Relaxed structures: AuSb

In AuSb, every Sb atom was replaced by As or Pb. Each began in the structure of AuSb, and the atoms and the lattice relaxed within its symmetry.

AuAs (P21/m), unstable to distortion according to a learned potential, relaxed in PBEsol (VASP):
{"group": "P2_1/m", "cell": {"a": 4.044, "b": 3.555, "c": 5.333, "beta": 104.64}, "sites": [["As", "2e", 0.3014, 0.75, 0.7191], ["Au", "2e", 0.1885, 0.75, 0.2099]]}

AuPb (P21/m), relaxed in PBEsol (VASP):
{"group": "P2_1/m", "cell": {"a": 3.93, "b": 4.304, "c": 5.856, "beta": 108.85}, "sites": [["Au", "2e", 0.0862, 0.25, 0.1696], ["Pb", "2e", 0.3553, 0.25, 0.7066]]}

AuPb (P21/m), relaxed in r2SCAN (VASP):
{"group": "P2_1/m", "cell": {"a": 4.072, "b": 4.26, "c": 5.935, "beta": 109.03}, "sites": [["Au", "2e", 0.0959, 0.25, 0.176], ["Pb", "2e", 0.3544, 0.25, 0.7089]]}

AuAs (P21/m), held on the lattice of AuSb, relaxed in PBEsol (VASP):
{"group": "P2_1/m", "cell": {"a": 4.19, "b": 3.877, "c": 5.613, "beta": 106.6}, "sites": [["As", "2e", 0.3745, 0.75, 0.6976], ["Au", "2e", 0.2201, 0.75, 0.1344]]}
